Relaxed structures: Mg2Bi

The crystal structure of Mg2Bi was changed from P6/mmm to Fmmm or P-6m2. The composition was held, and the atoms and the lattice relaxed within each structure's symmetry.

Mg2Bi (P6/mmm), unstable to distortion according to a learned potential, relaxed in PBE (GPAW):
{"group": "P6/mmm", "cell": {"a": 5.123, "c": 3.461}, "sites": [["Bi", "1a", 0, 0, 0], ["Mg", "2d", "1/3", "2/3", 0.5]]}
